Trigonal Li2NaInCl6 from first principles

This crystal was derived from Li2AgInCl6 (R3) by replacing Ag by Na.

How was it computed?
We optimised the atoms and lattice with plane-wave r2SCAN in our DFT code, keeping the symmetry. We then ran the hybrid HSE06 (our DFT code) on the result. For comparison we relaxed it with PBEsol (our DFT code).

Computing times, on virtual CPUs of a shared Intel Xeon server
Method | k-points | One run
r2SCAN (our DFT code) | 5×5×5 | 2.7 min on 1 CPU
PBEsol (our DFT code) | 5×5×5 | 59 s on 1 CPU
rSCAN (VASP) | 5×5×5 | not given
HSE06 (our DFT code) | 3×3×3 | 1.9 min on 1 CPU
DD-r2SCANH (our DFT code) | 3×3×3 | 3.2 min on 1 CPU
One run is the wall time to compute the 10-atom cell from scratch, at fixed geometry with those k-points, plus any analysis of its bands, orbitals and charges, which differs between methods. One run of DD-r2SCANH (our DFT code) leaves out the run for its permittivity.

Where are the atoms?
data_Li2NaInCl6
_symmetry_space_group_name_H-M 'R3'
_symmetry_Int_Tables_number 146
_cell_length_a 6.514
_cell_length_b 6.514
_cell_length_c 18.011
_cell_angle_alpha 90
_cell_angle_beta 90
_cell_angle_gamma 120
loop_
_atom_site_label
_atom_site_fract_x
_atom_site_fract_y
_atom_site_fract_z
Li1 0 0 0.996
Li2 0 0 0.49
Cl1 0.3302 0.0064 0.0886
Cl2 0.0162 0.6377 0.2606
Na1 0 0 0.1931
In1 0 0 0.683

Na has 6 Cl at 2.70 to 2.84 Å; Li has 6 Cl at 2.48 to 2.72 Å; In has 6 Cl at 2.52 to 2.55 Å.

What does the calculation predict?
Property | r2SCAN | HSE06 | PBEsol
Band gap (eV) | 4.33 | 5.12 | 3.65
Formation energy (eV/atom) | −1.802 | n/a | −1.590
Volume per atom (Å³) | 22.06 | n/a | 21.66
Mean static permittivity | 8.7 | n/a | 8.7
Bulk modulus (GPa) | n/a | n/a | 27
Harmonic-mean electron mass (m_e) | 0.831 | n/a | 0.699

In r2SCAN the gap is nearly direct; the valence edge is mainly Cl p; the conduction edge is mainly In s and Cl p. The hybrid DD-r2SCANH in our DFT code disagrees on the band gap, giving 6.98 eV.

What is known of its stability?
At 0 K, r2SCAN finds no imaginary vibration at the zone centre.